Ag5In4 (I4/mmm)

Ag5In4 was modelled from Ag5Al4 (Immm) by replacing Al by In.

PBEsol: plane-wave DFT (VASP), gave the structure
PET-OMAD-S: machine-learned potential, relaxed for itself

Computing times, on virtual CPUs of a shared Intel Xeon server
Method | k-points | One run
PBEsol (VASP) | 9×9×9 | 5.5 min on 2 CPUs
r2SCAN (VASP) | 9×9×9 | 5.6 min on 4 CPUs
PET-OMAD-S | n/a | under 1 s on 1 CPU
One run is the wall time to compute the 9-atom cell from scratch, at fixed geometry with those k-points, plus any analysis of its bands, orbitals and charges, which differs between methods.

The density of states is a broadened average over interpolated bands, and can be 20% or more from the value at the Fermi level itself.

The crystal is tetragonal (I4/mmm). Its primitive cell in POSCAR format:
Ag5In4
1.0
0 -4.1288 0
-4.5987 2.0644 4.599
-4.5987 -2.0644 -4.599
In Ag
4 5
Direct
0.3345 0.6689 0
0.6655 0.3311 0
0.6655 0 0.6689
0.3345 0 0.3311
0 0 0
0.3401 0.3401 0.6599
0.6599 0.6599 0.3401
0 0.3401 0.3401
0 0.6599 0.6599

At 0 K, PET-OMAD-S finds no imaginary vibration in a supercell of 72 atoms.

Property | PBEsol | PET-OMAD-S
Formation energy (eV/atom) | 0.008 | −0.003
Volume per atom (Å³) | 19.40 | 19.29
Bulk modulus (GPa) | n/a | 74
Density of states at E_F (states/eV per atom) | 0.34 | n/a

It has no band gap in PBEsol.